Y4CuZn2Ga (R-3m)

The starting structure is a calculated one from the Alexandria database (agm004792260).

r2SCAN: meta-GGA DFT (our DFT code), gave the structure
HSE06: hybrid DFT (our DFT code), at the r2SCAN geometry
PBEsol: plane-wave DFT (our DFT code), relaxed for itself
MACE-MPA-0: machine-learned potential, relaxed for itself

Computing times, on virtual CPUs of a shared AMD EPYC server
Method | k-points | One run
r2SCAN (our DFT code) | 9×9×9 | 1.7 min on 1 CPU
r2SCAN (VASP) | 9×9×9 | not given
PBEsol (our DFT code) | 9×9×9 | 59 s on 1 CPU
r2SCAN+SOC (our DFT code) | 9×9×9 | 1.7 min on 2 CPUs
HSE06 (our DFT code) | 9×9×9 | 56 s on 16 CPUs
HSE03 (our DFT code) | 9×9×9 | 45 s on 16 CPUs
MACE-MPA-0 | n/a | under 1 s on 1 CPU
One run is the wall time to compute the 8-atom cell from scratch, at fixed geometry with those k-points, plus any analysis of its bands, orbitals and charges, which differs between methods.

HSE06 tends to make a metal's bands too wide and its moments too large, so a GGA is often nearer to measurement. The density of states is a broadened average over interpolated bands, and can be 20% or more from the value at the Fermi level itself.

The crystal is trigonal (R-3m). Its primitive cell in POSCAR format:
Y4CuZn2Ga
1.0
2.5043 4.3375 0
-2.5043 4.3375 0
0 -2.8917 8.1887
Cu Zn Ga Y
1 2 1 4
Direct
0 0 0
0.2501 0.2501 0.7502
0.7499 0.7499 0.2498
0.5 0.5 0.5
0.123 0.123 0.369
0.877 0.877 0.631
0.3731 0.3731 0.1193
0.6269 0.6269 0.8807

Property | r2SCAN | HSE06 | PBEsol | MACE-MPA-0
Formation energy (eV/atom) | −0.429 | n/a | −0.389 | −0.401
Volume per atom (Å³) | 22.24 | n/a | 21.44 | 22.50
Bulk modulus (GPa) | n/a | n/a | 71 | 64
Density of states at E_F (states/eV per atom) | 0.78 | 0.63 | 0.96 | n/a
Shear modulus (GPa) | n/a | n/a | 35 | 34
Debye temperature from elasticity (K) | n/a | n/a | 288 | 287
Highest phonon at Γ (cm⁻¹) | n/a | n/a | 168 | 138

It has no band gap in r2SCAN. It has none in HSE06 or HSE03 either.

At 0 K, PBEsol finds no imaginary vibration at the zone centre.